Computed properties of CuAuBr2 (R-3m)

This crystal was modelled from AgAuBr2 (R-3m; itself made from AgBr by substitution) by replacing Ag by Cu.

How was it computed?
VASP relaxed the cell in r2SCAN, with PBE PAW potentials (Cu, Br, Au), a 520 eV cutoff, Gaussian smearing of 0.1 eV. A copy was also relaxed with PBEsol (VASP) and the machine-learned potential PET-OMat-S.

Computing times, on virtual CPUs of a shared Intel Xeon server
Method | k-points | One run
r2SCAN (VASP) | 10×10×10 | not given
r2SCAN (GPAW) | 10×10×10 | 4.6 min on 8 CPUs
PBEsol (VASP) | 10×10×10 | not given
SCAN (VASP) | 10×10×10 | not given
PET-OMat-S | n/a | under 1 s on 1 CPU
One run is the wall time to compute the 4-atom cell from scratch, at fixed geometry with those k-points, plus any analysis of its bands, orbitals and charges, which differs between methods.

A machine-learned potential finds that this structure, once disturbed, distorts and gains at least 223 meV per atom. The formation energy's elemental references include the Br2 molecule. The Fermi velocity is from interpolated bands, which at times puts it 10 to 20% too low. The density of states is a broadened average over interpolated bands, and can be 20% or more from the value at the Fermi level itself.

Where are the atoms?
Trigonal, R-3m (No. 166, hexagonal axes), with a = 3.795 Å, c = 20.583 Å
Br 6c (0, 0, 0.2604)
Cu 3a (0, 0, 0)
Au 3b (0, 0, 1/2)

What does the calculation predict?
Method | Formation energy (eV/atom) | Volume per atom (Å³) | Density of states at E_F (states/eV per atom) | Mean Fermi velocity (10⁵ m/s)
r2SCAN | −0.094 | 21.39 | 0.25 | 2.5
PBEsol | −0.018 | 20.25 | 0.33 | 3.2
PET-OMat-S | −0.044 | 21.77 | n/a | n/a

It has no band gap in r2SCAN, and the states at the Fermi level are mainly Cu d and Br p.

What is known of its stability?
At 0 K, PET-OMat-S finds it unstable, with imaginary vibration at the zone centre (down to 54i cm⁻¹).